Crystal record: CoPt3Al12 (P4/mmm)

This crystal was modelled from CoPt3Ni12 (P4/mmm) by replacing Ni by Al.

The geometry is from PBEsol (VASP, 450 eV cutoff) under symmetry constraints. Values from the machine-learned potential PET-OMat-S follow a separate relaxation.

Computing times, on virtual CPUs of a shared Intel Xeon server
Method | k-points | One run
PBEsol (VASP) | 8×8×2 | not given
r2SCAN (VASP) | 8×8×2 | not given
TM (VASP) | 8×8×2 | not given
PET-OMat-S | n/a | under 1 s on 1 CPU
PBEsol+DMFT (w2dynamics) | 10×10×2 | 11 min on 8 CPUs
One run is the wall time to compute the 16-atom cell from scratch, at fixed geometry with those k-points, plus any analysis of its bands, orbitals and charges, which differs between methods. DMFT's k-points and times are for primitive cells, which can have fewer atoms, and one run covers its bands and all the iterations of its loop.

The properties listed below are for a state with no moment on Co. The density of states is a broadened average over interpolated bands, and can be 20% or more from the value at the Fermi level itself.

Formation energy (eV/atom): PBEsol gives −0.408, PET-OMat-S gives −0.417
Volume per atom (Å³): PBEsol gives 14.43, PET-OMat-S gives 14.72
Bulk modulus (GPa): PET-OMat-S gives 137
Density of states within 0.4 eV of E_F (states/eV per atom): PBEsol gives 0.40

It has no band gap in PBEsol, and the states at the Fermi level are mainly Pt d and Co d. Dynamical mean-field theory (PBEsol+DMFT in w2dynamics; U = 7.3 eV and J = 0.88 eV on Co d) describes the paramagnet at 600 K. Such results depend on U and J. The paramagnet is a Fermi liquid. It has a mass enhancement of 1.1 and no large unscreened d moment.

At 0 K, PET-OMat-S finds no imaginary vibration in a supercell of 64 atoms.

data_CoPt3Al12
_symmetry_space_group_name_H-M 'P4/mmm'
_symmetry_Int_Tables_number 123
_cell_length_a 3.864
_cell_length_b 3.864
_cell_length_c 15.458
_cell_angle_alpha 90
_cell_angle_beta 90
_cell_angle_gamma 90
loop_
_atom_site_label
_atom_site_fract_x
_atom_site_fract_y
_atom_site_fract_z
Co1 0 0 0
Al1 0.5 0.5 0
Al2 0.5 0.5 0.5
Al3 0.5 0.5 0.2456
Al4 0 0.5 0.1173
Al5 0 0.5 0.3728
Pt1 0 0 0.5
Pt2 0 0 0.248